K2AlBZrO6 (R3m)

K2AlBZrO6 was derived from K2B2ZrO6 (R-3m) by replacing 50% of the B by Al in an ordered pattern.

VASP relaxed the cell in PBE, with PBE PAW potentials (B, O, Al, K_sv, Zr_sv), a 520 eV cutoff, Gaussian smearing of 0.02 eV. That geometry also served for the hybrid HSE06@PBE (GPAW) and r2SCAN (GPAW). A copy was also relaxed with the machine-learned potential MACE-MPA-0.

Computing times, on virtual CPUs of a shared server
Method | k-points | One run
PBE (VASP) | 5×5×5 | not given
r2SCAN (GPAW) | 5×5×5 | 6.5 min on 4 CPUs
HSE06@PBE (GPAW) | 3×3×3 | 91 s on 4 CPUs
MACE-MPA-0 | n/a | under 1 s on 1 CPU
One run is the wall time to compute the 11-atom cell from scratch, at fixed geometry with those k-points, plus any analysis of its bands, orbitals and charges, which differs between methods.

Trigonal, R3m (No. 160, hexagonal axes), with a = 5.628 Å, c = 17.554 Å
Al 3a (0, 0, 0.5940)
B 3a (0, 0, 0.4019)
O 9b (0.5058, 0.0116, 0.2604), 9b (0.1892, 0.3785, 0.0689)
K 3a (0, 0, 0.7947), 3a (0, 0, 0.2181)
Zr 3a (0, 0, 0.0033)

Zr has 6 O at 2.06 to 2.17 Å; Al has 3 O at 1.68 Å; B has 3 O at 1.40 Å.

Property | Method and value
Band gap (eV) | PBE gives 3.46, HSE06@PBE gives 5.12, r2SCAN gives 4.09
Formation energy (eV/atom) | PBE gives −2.583, MACE-MPA-0 gives −2.689
Volume per atom (Å³) | PBE gives 14.59, MACE-MPA-0 gives 14.83
Mean static permittivity | PBE gives 12.2
Bulk modulus (GPa) | PBE gives 59, MACE-MPA-0 gives 42
Harmonic-mean electron mass (m_e) | PBE gives 0.514, r2SCAN gives 0.524
Long-wavelength refractive index | PBE gives 1.79
Shear modulus (GPa) | PBE gives 25, MACE-MPA-0 gives 21

In PBE the gap is direct; the valence edge is mainly O p.

At 0 K, PBE finds it unstable, with imaginary vibration at the zone centre (down to 51i cm⁻¹).